Relaxed structures: TiRu3RhAl3

In TiRu3RhAl3, one Ti atom in 4 was replaced by Mn, Mo or Hf. All runs used one cell of 32 atoms, in which the atoms and the lattice relaxed.

TiRu3RhAl3 (P4mm), relaxed in PBEsol:
{"group": "P4mm", "cell": {"a": 3.005, "c": 11.922}, "sites": [["Al", "1a", 0, 0, 0.2453], ["Al", "1a", 0, 0, 0.7566], ["Al", "1a", 0, 0, 0.9999], ["Rh", "1b", 0.5, 0.5, 0.6276], ["Ru", "1b", 0.5, 0.5, 0.125], ["Ru", "1b", 0.5, 0.5, 0.3755], ["Ru", "1b", 0.5, 0.5, 0.875], ["Ti", "1a", 0, 0, 0.4951]]}

TiRu3RhAl3 (P4mm), relaxed in HSE06:
{"group": "P4mm", "cell": {"a": 3.006, "c": 11.91}, "sites": [["Al", "1a", 0, 0, 0.0002], ["Al", "1a", 0, 0, 0.2431], ["Al", "1a", 0, 0, 0.7591], ["Rh", "1b", 0.5, 0.5, 0.6278], ["Ru", "1b", 0.5, 0.5, 0.125], ["Ru", "1b", 0.5, 0.5, 0.3754], ["Ru", "1b", 0.5, 0.5, 0.8746], ["Ti", "1a", 0, 0, 0.4949]]}

Mn substituting for Ti in TiRu3RhAl3 (P4mm), 1 in 4, spin-polarized, relaxed in r2SCAN:
{"group": "I4mm", "cell": {"a": 6.008, "c": 23.981}, "sites": [["Al", "2a", 0, 0, 0.122], ["Al", "2a", 0, 0, 0.3775], ["Al", "2a", 0, 0, 0.5001], ["Al", "2a", 0, 0, 0.622], ["Al", "2a", 0, 0, 0.8775], ["Al", "2a", 0, 0, 0.9999], ["Al", "4b", 0, 0.5, 0.1216], ["Al", "4b", 0, 0.5, 0.3775], ["Al", "4b", 0, 0.5, 0.4999], ["Mn", "2a", 0, 0, 0.251], ["Rh", "8c", 0.2493, 0.2493, 0.6856], ["Ru", "8c", 0.2498, 0.2498, 0.0622], ["Ru", "8c", 0.2499, 0.2499, 0.3129], ["Ru", "8c", 0.2499, 0.2499, 0.4377], ["Ti", "2a", 0, 0, 0.7534], ["Ti", "4b", 0, 0.5, 0.2524]]}

Mn substituting for Ti in TiRu3RhAl3 (P4mm), 1 in 4, spin-polarized, relaxed in PBEsol:
{"group": "I4mm", "cell": {"a": 5.984, "c": 23.88}, "sites": [["Al", "2a", 0, 0, 0.1223], ["Al", "2a", 0, 0, 0.3772], ["Al", "2a", 0, 0, 0.5002], ["Al", "2a", 0, 0, 0.6223], ["Al", "2a", 0, 0, 0.8774], ["Al", "2a", 0, 0, 0], ["Al", "4b", 0, 0.5, 0.1219], ["Al", "4b", 0, 0.5, 0.3771], ["Al", "4b", 0, 0.5, 0.5], ["Mn", "2a", 0, 0, 0.2521], ["Rh", "8c", 0.2492, 0.2492, 0.1864], ["Ru", "8c", 0.2486, 0.2486, 0.3121], ["Ru", "8c", 0.2498, 0.2498, 0.4375], ["Ru", "8c", 0.2499, 0.2499, 0.0624], ["Ti", "2a", 0, 0, 0.7531], ["Ti", "4b", 0, 0.5, 0.2519]]}

Mn substituting for Ti in TiRu3RhAl3 (P4mm), 1 in 4, spin-polarized, relaxed in HSE06 (doubtful):
{"group": "I4mm", "cell": {"a": 5.996, "c": 23.887}, "sites": [["Al", "2a", 0, 0, 0.1213], ["Al", "2a", 0, 0, 0.3783], ["Al", "2a", 0, 0, 0.4995], ["Al", "2a", 0, 0, 0.6216], ["Al", "2a", 0, 0, 0.8776], ["Al", "2a", 0, 0, 0], ["Al", "4b", 0, 0.5, 0.121], ["Al", "4b", 0, 0.5, 0.3783], ["Al", "4b", 0, 0.5, 0.4997], ["Mn", "2a", 0, 0, 0.25], ["Rh", "8c", 0.2478, 0.2478, 0.6852], ["Ru", "8c", 0.2489, 0.2489, 0.8133], ["Ru", "8c", 0.2494, 0.2494, 0.9376], ["Ru", "8c", 0.2497, 0.2497, 0.5623], ["Ti", "2a", 0, 0, 0.7539], ["Ti", "4b", 0, 0.5, 0.2531]]}

Mo substituting for Ti in TiRu3RhAl3 (P4mm), 1 in 4, relaxed in r2SCAN:
{"group": "I4mm", "cell": {"a": 6.045, "c": 23.898}, "sites": [["Al", "2a", 0, 0, 0.0001], ["Al", "2a", 0, 0, 0.1203], ["Al", "2a", 0, 0, 0.3797], ["Al", "2a", 0, 0, 0.5001], ["Al", "2a", 0, 0, 0.6201], ["Al", "2a", 0, 0, 0.8793], ["Al", "4b", 0, 0.5, 0.1201], ["Al", "4b", 0, 0.5, 0.3791], ["Al", "4b", 0, 0.5, 0.5], ["Mo", "2a", 0, 0, 0.2544], ["Rh", "8c", 0.2499, 0.2499, 0.1862], ["Ru", "8c", 0.2496, 0.2496, 0.312], ["Ru", "8c", 0.2499, 0.2499, 0.9376], ["Ru", "8c", 0.25, 0.25, 0.5623], ["Ti", "2a", 0, 0, 0.7519], ["Ti", "4b", 0, 0.5, 0.2516]]}

Mo substituting for Ti in TiRu3RhAl3 (P4mm), 1 in 4, relaxed in PBEsol:
{"group": "I4mm", "cell": {"a": 6.022, "c": 23.842}, "sites": [["Al", "2a", 0, 0, 0], ["Al", "2a", 0, 0, 0.1209], ["Al", "2a", 0, 0, 0.379], ["Al", "2a", 0, 0, 0.5001], ["Al", "2a", 0, 0, 0.6206], ["Al", "2a", 0, 0, 0.8789], ["Al", "4b", 0, 0.5, 0.1207], ["Al", "4b", 0, 0.5, 0.3785], ["Al", "4b", 0, 0.5, 0.4999], ["Mo", "2a", 0, 0, 0.2541], ["Rh", "8c", 0.2499, 0.2499, 0.6863], ["Ru", "8c", 0.2499, 0.2499, 0.812], ["Ru", "8c", 0.25, 0.25, 0.0623], ["Ru", "8c", 0.25, 0.25, 0.4375], ["Ti", "2a", 0, 0, 0.752], ["Ti", "4b", 0, 0.5, 0.2517]]}

Mo substituting for Ti in TiRu3RhAl3 (P4mm), 1 in 4, relaxed in HSE06:
{"group": "I4mm", "cell": {"a": 6.029, "c": 23.777}, "sites": [["Al", "2a", 0, 0, 0.0001], ["Al", "2a", 0, 0, 0.1194], ["Al", "2a", 0, 0, 0.3806], ["Al", "2a", 0, 0, 0.5], ["Al", "2a", 0, 0, 0.6194], ["Al", "2a", 0, 0, 0.8799], ["Al", "4b", 0, 0.5, 0.1192], ["Al", "4b", 0, 0.5, 0.3799], ["Al", "4b", 0, 0.5, 0.5], ["Mo", "2a", 0, 0, 0.2548], ["Rh", "8c", 0.2496, 0.2496, 0.1864], ["Ru", "8c", 0.249, 0.249, 0.3116], ["Ru", "8c", 0.2497, 0.2497, 0.9375], ["Ru", "8c", 0.2499, 0.2499, 0.5626], ["Ti", "2a", 0, 0, 0.7519], ["Ti", "4b", 0, 0.5, 0.2516]]}

Hf substituting for Ti in TiRu3RhAl3 (P4mm), 1 in 4, relaxed in r2SCAN:
{"group": "I4mm", "cell": {"a": 6.061, "c": 23.973}, "sites": [["Al", "2a", 0, 0, 0.1202], ["Al", "2a", 0, 0, 0.3782], ["Al", "2a", 0, 0, 0.5001], ["Al", "2a", 0, 0, 0.6196], ["Al", "2a", 0, 0, 0.8789], ["Al", "2a", 0, 0, 0.9998], ["Al", "4b", 0, 0.5, 0.0001], ["Al", "4b", 0, 0.5, 0.1206], ["Al", "4b", 0, 0.5, 0.3786], ["Hf", "2a", 0, 0, 0.2502], ["Rh", "8c", 0.2458, 0.2458, 0.6849], ["Ru", "8c", 0.2466, 0.2466, 0.8137], ["Ru", "8c", 0.2497, 0.2497, 0.438], ["Ru", "8c", 0.2497, 0.2497, 0.0621], ["Ti", "2a", 0, 0, 0.7528], ["Ti", "4b", 0, 0.5, 0.2534]]}

Hf substituting for Ti in TiRu3RhAl3 (P4mm), 1 in 4, relaxed in PBEsol:
{"group": "I4mm", "cell": {"a": 6.042, "c": 23.891}, "sites": [["Al", "2a", 0, 0, 0.1207], ["Al", "2a", 0, 0, 0.3778], ["Al", "2a", 0, 0, 0.5001], ["Al", "2a", 0, 0, 0.62], ["Al", "2a", 0, 0, 0.8786], ["Al", "2a", 0, 0, 0.9998], ["Al", "4b", 0, 0.5, 0.0001], ["Al", "4b", 0, 0.5, 0.1211], ["Al", "4b", 0, 0.5, 0.3781], ["Hf", "2a", 0, 0, 0.2502], ["Rh", "8c", 0.2456, 0.2456, 0.6851], ["Ru", "8c", 0.2465, 0.2465, 0.8135], ["Ru", "8c", 0.2496, 0.2496, 0.4379], ["Ru", "8c", 0.2496, 0.2496, 0.0621], ["Ti", "2a", 0, 0, 0.7529], ["Ti", "4b", 0, 0.5, 0.2535]]}

Hf substituting for Ti in TiRu3RhAl3 (P4mm), 1 in 4, relaxed in HSE06:
{"group": "I4mm", "cell": {"a": 6.044, "c": 23.879}, "sites": [["Al", "2a", 0, 0, 0.1193], ["Al", "2a", 0, 0, 0.379], ["Al", "2a", 0, 0, 0.4998], ["Al", "2a", 0, 0, 0.619], ["Al", "2a", 0, 0, 0.8796], ["Al", "2a", 0, 0, 0.9997], ["Al", "4b", 0, 0.5, 0.1199], ["Al", "4b", 0, 0.5, 0.3793], ["Al", "4b", 0, 0.5, 0.4999], ["Hf", "2a", 0, 0, 0.2501], ["Rh", "8c", 0.2457, 0.2457, 0.685], ["Ru", "8c", 0.2464, 0.2464, 0.8135], ["Ru", "8c", 0.2498, 0.2498, 0.4379], ["Ru", "8c", 0.2498, 0.2498, 0.0624], ["Ti", "2a", 0, 0, 0.7529], ["Ti", "4b", 0, 0.5, 0.2537]]}
